Relaxed structures: In3AlN2As2

In In3AlN2As2, every In atom was replaced by Ga or Sb. Each began in the structure of In3AlN2As2, and the atoms and the lattice relaxed within its symmetry.

In3AlN2As2 (P3m1), unstable to distortion according to a learned potential, relaxed in PBEsol (our DFT code) (doubtful: the result may have an error that comes from the set-up or the analysis):
{"group": "P3m1", "cell": {"a": 3.754, "c": 12.901}, "sites": [["Al", "1a", 0, 0, 0.206], ["As", "1a", 0, 0, 0.3983], ["As", "1c", "2/3", "1/3", 0.698], ["In", "1a", 0, 0, 0.7986], ["In", "1c", "2/3", "1/3", 0.0087], ["In", "1c", "2/3", "1/3", 0.498], ["N", "1a", 0, 0, 0.9658], ["N", "1c", "2/3", "1/3", 0.1776]]}

In3AlN2As2 (P3m1), unstable to distortion according to a learned potential, relaxed in r2SCAN+SOC (our DFT code) (doubtful: the result may have an error that comes from the set-up or the analysis):
{"group": "P3m1", "cell": {"a": 3.787, "c": 12.841}, "sites": [["Al", "1a", 0, 0, 0.2085], ["As", "1a", 0, 0, 0.3999], ["As", "1c", "2/3", "1/3", 0.6984], ["In", "1a", 0, 0, 0.7963], ["In", "1c", "2/3", "1/3", 0.0084], ["In", "1c", "2/3", "1/3", 0.4969], ["N", "1a", 0, 0, 0.965], ["N", "1c", "2/3", "1/3", 0.1776]]}

In3AlN2As2 (P3m1), unstable to distortion according to a learned potential, relaxed in LDA (CP2K) (doubtful: the result may have an error that comes from the set-up or the analysis):
{"group": "P3m1", "cell": {"a": 3.734, "c": 12.842}, "sites": [["Al", "1a", 0, 0, 0.2068], ["As", "1a", 0, 0, 0.3987], ["As", "1c", "2/3", "1/3", 0.6979], ["In", "1a", 0, 0, 0.798], ["In", "1c", "2/3", "1/3", 0.0087], ["In", "1c", "2/3", "1/3", 0.4979], ["N", "1a", 0, 0, 0.9653], ["N", "1c", "2/3", "1/3", 0.1778]]}

Ga3AlN2As2 (P3m1), relaxed in r2SCAN (our DFT code) (doubtful: the result may have an error that comes from the set-up or the analysis):
{"group": "P3m1", "cell": {"a": 3.579, "c": 11.785}, "sites": [["Al", "1a", 0, 0, 0.2015], ["As", "1a", 0, 0, 0.4116], ["As", "1c", "2/3", "1/3", 0.7059], ["Ga", "1a", 0, 0, 0.7966], ["Ga", "1c", "2/3", "1/3", 0.003], ["Ga", "1c", "2/3", "1/3", 0.5014], ["N", "1a", 0, 0, 0.9632], ["N", "1c", "2/3", "1/3", 0.1678]]}

Ga3AlN2As2 (P3m1), relaxed in PBEsol (our DFT code) (doubtful: the result may have an error that comes from the set-up or the analysis):
{"group": "P3m1", "cell": {"a": 3.57, "c": 11.795}, "sites": [["Al", "1a", 0, 0, 0.1999], ["As", "1a", 0, 0, 0.4104], ["As", "1c", "2/3", "1/3", 0.706], ["Ga", "1a", 0, 0, 0.7979], ["Ga", "1c", "2/3", "1/3", 0.0027], ["Ga", "1c", "2/3", "1/3", 0.5018], ["N", "1a", 0, 0, 0.9644], ["N", "1c", "2/3", "1/3", 0.1678]]}

Ga3AlN2As2 (P3m1), relaxed in r2SCAN+SOC (our DFT code) (doubtful: the result may have an error that comes from the set-up or the analysis):
{"group": "P3m1", "cell": {"a": 3.579, "c": 11.785}, "sites": [["Al", "1a", 0, 0, 0.2015], ["As", "1a", 0, 0, 0.4116], ["As", "1c", "2/3", "1/3", 0.7059], ["Ga", "1a", 0, 0, 0.7966], ["Ga", "1c", "2/3", "1/3", 0.003], ["Ga", "1c", "2/3", "1/3", 0.5014], ["N", "1a", 0, 0, 0.9632], ["N", "1c", "2/3", "1/3", 0.1678]]}

Ga3AlN2As2 (P3m1), relaxed in HSE06 (our DFT code) (doubtful: the result may have an error that comes from the set-up or the analysis):
{"group": "P3m1", "cell": {"a": 3.583, "c": 11.785}, "sites": [["Al", "1a", 0, 0, 0.2014], ["As", "1a", 0, 0, 0.4111], ["As", "1c", "2/3", "1/3", 0.7063], ["Ga", "1a", 0, 0, 0.7968], ["Ga", "1c", "2/3", "1/3", 0.0034], ["Ga", "1c", "2/3", "1/3", 0.5008], ["N", "1a", 0, 0, 0.9638], ["N", "1c", "2/3", "1/3", 0.1675]]}

Ga3AlN2As2 (P3m1), relaxed in LDA (CP2K) (doubtful: the result may have an error that comes from the set-up or the analysis):
{"group": "P3m1", "cell": {"a": 3.548, "c": 11.74}, "sites": [["Al", "1a", 0, 0, 0.2008], ["As", "1a", 0, 0, 0.4109], ["As", "1c", "2/3", "1/3", 0.7058], ["Ga", "1a", 0, 0, 0.7972], ["Ga", "1c", "2/3", "1/3", 0.0025], ["Ga", "1c", "2/3", "1/3", 0.5019], ["N", "1a", 0, 0, 0.9638], ["N", "1c", "2/3", "1/3", 0.168]]}

Sb3AlN2As2 (P3m1), relaxed in PBEsol (our DFT code) (doubtful: the result may have an error that comes from the set-up or the analysis):
{"group": "P3m1", "cell": {"a": 3.639, "c": 15.518}, "sites": [["Al", "1a", 0, 0, 0.1751], ["As", "1a", 0, 0, 0.3524], ["As", "1c", "2/3", "1/3", 0.7108], ["N", "1a", 0, 0, 0.0543], ["N", "1c", "2/3", "1/3", 0.171], ["Sb", "1a", 0, 0, 0.8127], ["Sb", "1c", "2/3", "1/3", 0.0214], ["Sb", "1c", "2/3", "1/3", 0.4533]]}

Sb3AlN2As2 (P3m1), relaxed in r2SCAN+SOC (our DFT code) (doubtful: the result may have an error that comes from the set-up or the analysis):
{"group": "P3m1", "cell": {"a": 3.665, "c": 16.132}, "sites": [["Al", "1a", 0, 0, 0.1756], ["As", "1a", 0, 0, 0.3489], ["As", "1c", "2/3", "1/3", 0.7117], ["N", "1a", 0, 0, 0.0604], ["N", "1c", "2/3", "1/3", 0.1726], ["Sb", "1a", 0, 0, 0.8078], ["Sb", "1c", "2/3", "1/3", 0.0294], ["Sb", "1c", "2/3", "1/3", 0.4446]]}

Sb3AlN2As2 (P3m1), relaxed in HSE06 (our DFT code) (doubtful: the result may have an error that comes from the set-up or the analysis):
{"group": "P3m1", "cell": {"a": 3.65, "c": 16.375}, "sites": [["Al", "1a", 0, 0, 0.1726], ["As", "1a", 0, 0, 0.3478], ["As", "1c", "2/3", "1/3", 0.7172], ["N", "1a", 0, 0, 0.0595], ["N", "1c", "2/3", "1/3", 0.1706], ["Sb", "1a", 0, 0, 0.8117], ["Sb", "1c", "2/3", "1/3", 0.0299], ["Sb", "1c", "2/3", "1/3", 0.4418]]}

Sb3AlN2As2 (P3m1), relaxed in LDA (CP2K) (doubtful: the result may have an error that comes from the set-up or the analysis):
{"group": "P3m1", "cell": {"a": 3.632, "c": 15.25}, "sites": [["Al", "1a", 0, 0, 0.1771], ["As", "1a", 0, 0, 0.3548], ["As", "1c", "2/3", "1/3", 0.7063], ["N", "1a", 0, 0, 0.0551], ["N", "1c", "2/3", "1/3", 0.1729], ["Sb", "1a", 0, 0, 0.8086], ["Sb", "1c", "2/3", "1/3", 0.0198], ["Sb", "1c", "2/3", "1/3", 0.4564]]}

Ga3AlN2As2 (P3m1), held on the lattice of In3AlN2As2, relaxed in r2SCAN (our DFT code) (doubtful: the result may have an error that comes from the set-up or the analysis):
{"group": "P3m1", "cell": {"a": 3.788, "c": 12.843}, "sites": [["Al", "1a", 0, 0, 0.2008], ["As", "1a", 0, 0, 0.4169], ["As", "1c", "2/3", "1/3", 0.7116], ["Ga", "1a", 0, 0, 0.7988], ["Ga", "1c", "2/3", "1/3", 0.0038], ["Ga", "1c", "2/3", "1/3", 0.4995], ["N", "1a", 0, 0, 0.9583], ["N", "1c", "2/3", "1/3", 0.1613]]}

Ga3AlN2As2 (P3m1), held on the lattice of In3AlN2As2, relaxed in PBEsol (our DFT code) (doubtful: the result may have an error that comes from the set-up or the analysis):
{"group": "P3m1", "cell": {"a": 3.75, "c": 12.921}, "sites": [["Al", "1a", 0, 0, 0.197], ["As", "1a", 0, 0, 0.4165], ["As", "1c", "2/3", "1/3", 0.7123], ["Ga", "1a", 0, 0, 0.8009], ["Ga", "1c", "2/3", "1/3", 0.0029], ["Ga", "1c", "2/3", "1/3", 0.5019], ["N", "1a", 0, 0, 0.9593], ["N", "1c", "2/3", "1/3", 0.1602]]}

Ga3AlN2As2 (P3m1), held on the lattice of In3AlN2As2, relaxed in r2SCAN+SOC (our DFT code) (doubtful: the result may have an error that comes from the set-up or the analysis):
{"group": "P3m1", "cell": {"a": 3.785, "c": 12.846}, "sites": [["Al", "1a", 0, 0, 0.2007], ["As", "1a", 0, 0, 0.4168], ["As", "1c", "2/3", "1/3", 0.7117], ["Ga", "1a", 0, 0, 0.7988], ["Ga", "1c", "2/3", "1/3", 0.0038], ["Ga", "1c", "2/3", "1/3", 0.4996], ["N", "1a", 0, 0, 0.9583], ["N", "1c", "2/3", "1/3", 0.1612]]}

Ga3AlN2As2 (P3m1), held on the lattice of In3AlN2As2, relaxed in HSE06 (our DFT code) (doubtful: the result may have an error that comes from the set-up or the analysis):
{"group": "P3m1", "cell": {"a": 3.789, "c": 12.791}, "sites": [["Al", "1a", 0, 0, 0.2008], ["As", "1a", 0, 0, 0.4158], ["As", "1c", "2/3", "1/3", 0.7114], ["Ga", "1a", 0, 0, 0.7991], ["Ga", "1c", "2/3", "1/3", 0.0043], ["Ga", "1c", "2/3", "1/3", 0.499], ["N", "1a", 0, 0, 0.9591], ["N", "1c", "2/3", "1/3", 0.1614]]}

Ga3AlN2As2 (P3m1), held on the lattice of In3AlN2As2, relaxed in LDA (CP2K) (doubtful: the result may have an error that comes from the set-up or the analysis):
{"group": "P3m1", "cell": {"a": 3.731, "c": 12.853}, "sites": [["Al", "1a", 0, 0, 0.1982], ["As", "1a", 0, 0, 0.4172], ["As", "1c", "2/3", "1/3", 0.7118], ["Ga", "1a", 0, 0, 0.8], ["Ga", "1c", "2/3", "1/3", 0.0025], ["Ga", "1c", "2/3", "1/3", 0.5023], ["N", "1a", 0, 0, 0.9585], ["N", "1c", "2/3", "1/3", 0.1605]]}
